Relaxed structures: ZnSnCTe

Films of ZnSnCTe with (11-20) faces were cut to different thicknesses. Each has the bulk's composition, and bare surfaces. Indices refer to the conventional cell of the ordered crystal (R3m). The in-plane lattice was held at the bulk's, and all atoms relaxed.

ZnSnCTe (R3m), relaxed in PBEsol (GPAW):
{"group": "R3m", "cell": {"a": 3.81, "c": 20.111}, "sites": [["C", "3a", 0, 0, 0.1222], ["Sn", "3a", 0, 0, 0.4813], ["Te", "3a", 0, 0, 0.6239], ["Zn", "3a", 0, 0, 0.0226]]}

The (11-20) surface of ZnSnCTe (R3m), 3.8 Å film, relaxed in PBEsol (GPAW):
8
Lattice="7.0555 -0.002 0 -2.0559 6.2711 0 0 0 14.9083" pbc="T T F"
Te -0.761 5.358 6.023
C 3.884 2.261 6.735
Zn 5.614 3.066 7.128
Sn 3.54 0.285 7.222
Sn 2.512 3.42 7.686
Zn 4.586 6.202 7.781
C 2.856 5.397 8.174
Te 0.267 2.222 8.886

The (11-20) surface of ZnSnCTe (R3m), 5.7 Å film, relaxed in PBEsol (GPAW):
12
Lattice="7.0555 -0.002 0 -2.0559 6.2711 0 0 0 16.8167" pbc="T T F"
Te -0.959 5.571 6.069
Sn 3.96 0.168 6.623
Zn 5.388 3.298 6.815
C 4.011 2.153 7.689
Te 0.09 2.143 8.408
Sn 2.389 3.428 8.408
C 2.739 5.465 8.408
Zn 4.757 5.767 8.408
C 4.011 2.153 9.128
Zn 5.388 3.298 10.002
Sn 3.96 0.168 10.194
Te -0.959 5.571 10.747

The (11-20) surface of ZnSnCTe (R3m), 7.6 Å film, relaxed in PBEsol (GPAW):
16
Lattice="7.0555 -0.002 0 -2.0559 6.2711 0 0 0 18.725" pbc="T T F"
Te -0.913 5.567 5.899
C 3.768 2.283 6.746
Zn 5.485 3.197 6.688
Sn 3.634 0.214 6.968
Zn 4.71 6.029 8.15
Te 0.152 2.321 8.425
Sn 2.882 3.192 8.441
C 2.781 5.408 8.384
Sn 3.91 0.057 10.284
C 3.809 2.272 10.341
Te -0.876 5.457 10.3
Zn 5.738 2.893 10.575
Sn 2.607 3.35 11.757
Zn 6.513 0.062 12.037
C 2.74 5.419 11.979
Te 0.115 2.431 12.826
